Relaxed structures: NbW2

In NbW2, every Nb atom was replaced by Ti, Mo or Ta. Each began in the structure of NbW2, and the atoms and the lattice relaxed within its symmetry.

MoW2 (I4/mmm), held on the lattice of NbW2, relaxed in r2SCAN:
{"group": "I4/mmm", "cell": {"a": 3.203, "c": 9.656}, "sites": [["Mo", "2a", 0, 0, 0], ["W", "4e", 0, 0, 0.3333]]}
